Relaxed structures: MgHgZn2Te4

Biaxial strain was applied to MgHgZn2Te4 in the (0001) plane. Positive strain is tensile. The atoms and the rest of the lattice relaxed, so that the only stress is the imposed one.

MgHgZn2Te4 (P3m1), relaxed in PBE0:
{"group": "P3m1", "cell": {"a": 4.46, "c": 14.71}, "sites": [["Hg", "1a", 0, 0, 0.2533], ["Mg", "1a", 0, 0, 0.7504], ["Te", "1a", 0, 0, 0.4447], ["Te", "1a", 0, 0, 0.9412], ["Te", "1c", "2/3", "1/3", 0.1791], ["Te", "1c", "2/3", "1/3", 0.6823], ["Zn", "1c", "2/3", "1/3", 0.5009], ["Zn", "1c", "2/3", "1/3", 0.998]]}

MgHgZn2Te4 (P3m1), -1% biaxial strain in the (0001) plane, relaxed in HSE06:
{"group": "P3m1", "cell": {"a": 4.42, "c": 14.812}, "sites": [["Hg", "1a", 0, 0, 0.2544], ["Mg", "1a", 0, 0, 0.7512], ["Te", "1a", 0, 0, 0.4442], ["Te", "1a", 0, 0, 0.9405], ["Te", "1c", "2/3", "1/3", 0.1783], ["Te", "1c", "2/3", "1/3", 0.6815], ["Zn", "1c", "2/3", "1/3", 0.5014], ["Zn", "1c", "2/3", "1/3", 0.9986]]}

MgHgZn2Te4 (P3m1), -1% biaxial strain in the (0001) plane, relaxed in PBEsol:
{"group": "P3m1", "cell": {"a": 4.372, "c": 14.709}, "sites": [["Hg", "1a", 0, 0, 0.2551], ["Mg", "1a", 0, 0, 0.7519], ["Te", "1a", 0, 0, 0.4444], ["Te", "1a", 0, 0, 0.9418], ["Te", "1c", "2/3", "1/3", 0.1776], ["Te", "1c", "2/3", "1/3", 0.6796], ["Zn", "1c", "2/3", "1/3", 0.5006], ["Zn", "1c", "2/3", "1/3", 0.9991]]}

MgHgZn2Te4 (P3m1), -1% biaxial strain in the (0001) plane, relaxed in r2SCAN:
{"group": "P3m1", "cell": {"a": 4.405, "c": 14.812}, "sites": [["Hg", "1a", 0, 0, 0.2552], ["Mg", "1a", 0, 0, 0.7513], ["Te", "1a", 0, 0, 0.4449], ["Te", "1a", 0, 0, 0.9406], ["Te", "1c", "2/3", "1/3", 0.1771], ["Te", "1c", "2/3", "1/3", 0.6808], ["Zn", "1c", "2/3", "1/3", 0.5016], ["Zn", "1c", "2/3", "1/3", 0.9985]]}

MgHgZn2Te4 (P3m1), -1% biaxial strain in the (0001) plane, relaxed in PBE0:
{"group": "P3m1", "cell": {"a": 4.416, "c": 14.803}, "sites": [["Hg", "1a", 0, 0, 0.2545], ["Mg", "1a", 0, 0, 0.7512], ["Te", "1a", 0, 0, 0.4442], ["Te", "1a", 0, 0, 0.9406], ["Te", "1c", "2/3", "1/3", 0.1783], ["Te", "1c", "2/3", "1/3", 0.6813], ["Zn", "1c", "2/3", "1/3", 0.5013], ["Zn", "1c", "2/3", "1/3", 0.9986]]}

MgHgZn2Te4 (P3m1), -2% biaxial strain in the (0001) plane, relaxed in HSE06:
{"group": "P3m1", "cell": {"a": 4.375, "c": 14.908}, "sites": [["Hg", "1a", 0, 0, 0.2556], ["Mg", "1a", 0, 0, 0.7519], ["Te", "1a", 0, 0, 0.4435], ["Te", "1a", 0, 0, 0.9399], ["Te", "1c", "2/3", "1/3", 0.1775], ["Te", "1c", "2/3", "1/3", 0.6805], ["Zn", "1c", "2/3", "1/3", 0.5018], ["Zn", "1c", "2/3", "1/3", 0.9992]]}

MgHgZn2Te4 (P3m1), -2% biaxial strain in the (0001) plane, relaxed in PBEsol:
{"group": "P3m1", "cell": {"a": 4.328, "c": 14.81}, "sites": [["Hg", "1a", 0, 0, 0.2564], ["Mg", "1a", 0, 0, 0.7526], ["Te", "1a", 0, 0, 0.4437], ["Te", "1a", 0, 0, 0.9411], ["Te", "1c", "2/3", "1/3", 0.1767], ["Te", "1c", "2/3", "1/3", 0.6785], ["Zn", "1c", "2/3", "1/3", 0.5011], ["Zn", "1c", "2/3", "1/3", 0.9997]]}

MgHgZn2Te4 (P3m1), -2% biaxial strain in the (0001) plane, relaxed in r2SCAN:
{"group": "P3m1", "cell": {"a": 4.361, "c": 14.907}, "sites": [["Hg", "1a", 0, 0, 0.2565], ["Mg", "1a", 0, 0, 0.7521], ["Te", "1a", 0, 0, 0.4443], ["Te", "1a", 0, 0, 0.94], ["Te", "1c", "2/3", "1/3", 0.1762], ["Te", "1c", "2/3", "1/3", 0.6798], ["Zn", "1c", "2/3", "1/3", 0.502], ["Zn", "1c", "2/3", "1/3", 0.9991]]}

MgHgZn2Te4 (P3m1), -2% biaxial strain in the (0001) plane, relaxed in PBE0:
{"group": "P3m1", "cell": {"a": 4.371, "c": 14.9}, "sites": [["Hg", "1a", 0, 0, 0.2557], ["Mg", "1a", 0, 0, 0.752], ["Te", "1a", 0, 0, 0.4436], ["Te", "1a", 0, 0, 0.94], ["Te", "1c", "2/3", "1/3", 0.1775], ["Te", "1c", "2/3", "1/3", 0.6804], ["Zn", "1c", "2/3", "1/3", 0.5017], ["Zn", "1c", "2/3", "1/3", 0.9993]]}

MgHgZn2Te4 (P3m1), -3% biaxial strain in the (0001) plane, relaxed in HSE06:
{"group": "P3m1", "cell": {"a": 4.33, "c": 15.006}, "sites": [["Hg", "1a", 0, 0, 0.2568], ["Mg", "1a", 0, 0, 0.7527], ["Te", "1a", 0, 0, 0.4429], ["Te", "1a", 0, 0, 0.9392], ["Te", "1c", "2/3", "1/3", 0.1766], ["Te", "1c", "2/3", "1/3", 0.6795], ["Zn", "1c", "2/3", "1/3", 0.5024], ["Zn", "1c", "2/3", "1/3", 0.9999]]}

MgHgZn2Te4 (P3m1), -3% biaxial strain in the (0001) plane, relaxed in PBEsol:
{"group": "P3m1", "cell": {"a": 4.283, "c": 14.914}, "sites": [["Hg", "1a", 0, 0, 0.2577], ["Mg", "1a", 0, 0, 0.7534], ["Te", "1a", 0, 0, 0.4431], ["Te", "1a", 0, 0, 0.9404], ["Te", "1c", "2/3", "1/3", 0.1758], ["Te", "1c", "2/3", "1/3", 0.6775], ["Zn", "1c", "2/3", "1/3", 0.0004], ["Zn", "1c", "2/3", "1/3", 0.5017]]}

MgHgZn2Te4 (P3m1), -3% biaxial strain in the (0001) plane, relaxed in r2SCAN:
{"group": "P3m1", "cell": {"a": 4.316, "c": 15.004}, "sites": [["Hg", "1a", 0, 0, 0.2578], ["Mg", "1a", 0, 0, 0.7528], ["Te", "1a", 0, 0, 0.4437], ["Te", "1a", 0, 0, 0.9393], ["Te", "1c", "2/3", "1/3", 0.1753], ["Te", "1c", "2/3", "1/3", 0.6788], ["Zn", "1c", "2/3", "1/3", 0.5026], ["Zn", "1c", "2/3", "1/3", 0.9997]]}

MgHgZn2Te4 (P3m1), -3% biaxial strain in the (0001) plane, relaxed in PBE0:
{"group": "P3m1", "cell": {"a": 4.327, "c": 14.998}, "sites": [["Hg", "1a", 0, 0, 0.2569], ["Mg", "1a", 0, 0, 0.7527], ["Te", "1a", 0, 0, 0.4429], ["Te", "1a", 0, 0, 0.9393], ["Te", "1c", "2/3", "1/3", 0.1766], ["Te", "1c", "2/3", "1/3", 0.6794], ["Zn", "1c", "2/3", "1/3", 0.5023], ["Zn", "1c", "2/3", "1/3", 0.9999]]}

MgHgZn2Te4 (P3m1), -3% biaxial strain in the (0001) plane, other dimensions held, relaxed in HSE06:
{"group": "P3m1", "cell": {"a": 4.33, "c": 14.719}, "sites": [["Hg", "1a", 0, 0, 0.2561], ["Mg", "1a", 0, 0, 0.7522], ["Te", "1a", 0, 0, 0.444], ["Te", "1a", 0, 0, 0.9397], ["Te", "1c", "2/3", "1/3", 0.177], ["Te", "1c", "2/3", "1/3", 0.6806], ["Zn", "1c", "2/3", "1/3", 0.5019], ["Zn", "1c", "2/3", "1/3", 0.9987]]}

MgHgZn2Te4 (P3m1), -3% biaxial strain in the (0001) plane, other dimensions held, relaxed in PBEsol:
{"group": "P3m1", "cell": {"a": 4.283, "c": 14.61}, "sites": [["Hg", "1a", 0, 0, 0.2569], ["Mg", "1a", 0, 0, 0.7529], ["Te", "1a", 0, 0, 0.4443], ["Te", "1a", 0, 0, 0.9409], ["Te", "1c", "2/3", "1/3", 0.1762], ["Te", "1c", "2/3", "1/3", 0.6788], ["Zn", "1c", "2/3", "1/3", 0.5011], ["Zn", "1c", "2/3", "1/3", 0.999]]}

MgHgZn2Te4 (P3m1), -3% biaxial strain in the (0001) plane, other dimensions held, relaxed in r2SCAN:
{"group": "P3m1", "cell": {"a": 4.316, "c": 14.72}, "sites": [["Hg", "1a", 0, 0, 0.257], ["Mg", "1a", 0, 0, 0.7523], ["Te", "1a", 0, 0, 0.4447], ["Te", "1a", 0, 0, 0.9398], ["Te", "1c", "2/3", "1/3", 0.1757], ["Te", "1c", "2/3", "1/3", 0.6799], ["Zn", "1c", "2/3", "1/3", 0.502], ["Zn", "1c", "2/3", "1/3", 0.9985]]}

MgHgZn2Te4 (P3m1), -3% biaxial strain in the (0001) plane, other dimensions held, relaxed in PBE0:
{"group": "P3m1", "cell": {"a": 4.327, "c": 14.71}, "sites": [["Hg", "1a", 0, 0, 0.2561], ["Mg", "1a", 0, 0, 0.7522], ["Te", "1a", 0, 0, 0.444], ["Te", "1a", 0, 0, 0.9398], ["Te", "1c", "2/3", "1/3", 0.1769], ["Te", "1c", "2/3", "1/3", 0.6805], ["Zn", "1c", "2/3", "1/3", 0.5018], ["Zn", "1c", "2/3", "1/3", 0.9987]]}
